Relaxed structures: Pb3Ti2SnO9

One point defect at a time was put into Pb3Ti2SnO9: Ti vacancy (site 2 of 2); Pb vacancy (site 3 of 3). The perfect cell has 30 atoms. Its lattice was held, and the atoms relaxed.

A neutral Pb vacancy (site 3 of 3) in Pb3Ti2SnO9 (Pm), 30-atom cell, relaxed in PBE (VASP):
29
Lattice="3.8628 -6.2466 -0.0002 3.8628 6.2466 0.0002 -3.8628 0.9897 9.0904" pbc="T T T"
O 3.863 3.054 0.074
O 2.033 -1.685 1.29
O 5.692 -1.685 1.29
O 1.844 1.113 1.679
O 5.881 1.113 1.679
Pb 3.863 -3.076 2.393
Ti 1.863 -0.336 2.634
Ti 5.862 -0.336 2.634
O 3.863 -0.74 3.098
O 0 -0.615 3.09
O 2.021 0.343 4.657
O 1.842 6.59 4.657
O 2.343 -2.512 4.835
O 1.519 3.735 4.835
Pb 3.863 -0.835 5.425
Pb 0 -1.006 5.493
Sn 2.009 -4.2 5.849
Sn 1.854 2.046 5.85
O 3.863 1.673 6.175
O 0 1.278 6.296
O 2.296 -0.664 7.374
O 1.567 5.583 7.374
O -1.863 2.692 7.813
O 1.863 2.692 7.813
Pb 0 -4.603 8.744
Ti -2.038 -1.753 8.753
Ti 2.038 -1.753 8.753
O 0 -2.149 8.961
Pb 0 1.649 9.012
